Relaxed structures: Sr2SnS4

One point defect at a time was put into Sr2SnS4: Sr vacancy (6-fold site); S-on-Sn antisite. The perfect cell has 28 atoms. Its lattice was held, and the atoms relaxed.

Sr2SnS4 (Ama2), relaxed in PBE (VASP):
{"group": "Ama2", "cell": {"a": 10.118, "b": 10.527, "c": 7.323}, "sites": [["S", "4b", 0.25, 0.0698, 0.0227], ["S", "4b", 0.25, 0.4363, 0.9443], ["S", "8c", 0.0567, 0.2695, 0.3739], ["Sn", "4b", 0.25, 0.2752, 0.1795], ["Sr", "4a", 0, 0, 0.2092], ["Sr", "4b", 0.25, 0.1876, 0.6671]]}

A neutral Sr vacancy (6-fold site) in Sr2SnS4 (Ama2), 28-atom cell, spin-polarized, relaxed in PBE (VASP):
27
Lattice="0 0 -7.3229 -10.1183 0 0 0 10.5271 0" pbc="T T T"
S -2.486 4.805 -6.939
S -7.633 5.722 -6.939
S -9.431 2.46 -6.562
S -0.687 8.067 -6.562
S -5.529 2.382 -6.219
S -4.59 8.146 -6.219
Sr -5.059 5.264 -5.057
Sr 0 5.264 -5.142
Sn -7.582 2.337 -4.937
Sn -2.536 8.19 -4.937
Sr -2.935 1.882 -4.755
Sr -7.183 8.645 -4.755
S -7.617 4.459 -3.775
S -2.502 6.068 -3.775
S -7.495 0.647 -3.237
S -2.623 9.88 -3.237
S -0.68 2.876 -3.009
S -9.438 7.651 -3.009
S -4.459 3.166 -2.605
S -5.659 7.361 -2.605
Sr 0 0 -2.034
Sr -7.142 3.064 -1.26
Sn -2.412 3.125 -1.336
Sn -7.706 7.402 -1.336
Sr -2.977 7.463 -1.26
S -1.93 1.056 -0.046
S -8.188 9.472 -0.046

A neutral S-on-Sn antisite in Sr2SnS4 (Ama2), 28-atom cell, relaxed in PBE (VASP):
28
Lattice="0 0 -7.3229 -10.1183 0 0 0 10.5271 0" pbc="T T T"
S -2.53 0.853 -7.301
S -2.53 4.716 -6.947
S -7.589 5.932 -6.878
S -4.289 7.987 -6.521
S -0.77 7.987 -6.521
S -9.537 2.372 -6.376
S -5.641 2.372 -6.376
Sr -5.059 5.167 -5.257
Sr 0 5.167 -5.257
S -2.53 8.145 -5.338
Sn -7.589 2.333 -4.949
Sr -7.589 8.562 -4.797
Sr -2.53 1.726 -4.606
S -2.53 6.364 -4.218
S -7.589 4.51 -3.828
S -7.589 0.665 -3.193
S -2.53 9.875 -2.959
S -4.475 2.954 -2.674
S -0.584 2.954 -2.674
S -9.55 7.667 -2.735
S -5.627 7.667 -2.735
Sr -4.974 0.036 -1.477
Sr -0.085 0.036 -1.477
Sr -2.53 7.294 -1.49
Sn -7.589 7.596 -1.318
Sn -2.53 2.936 -1.209
Sr -7.589 3.259 -1.217
S -7.589 9.722 -0.12
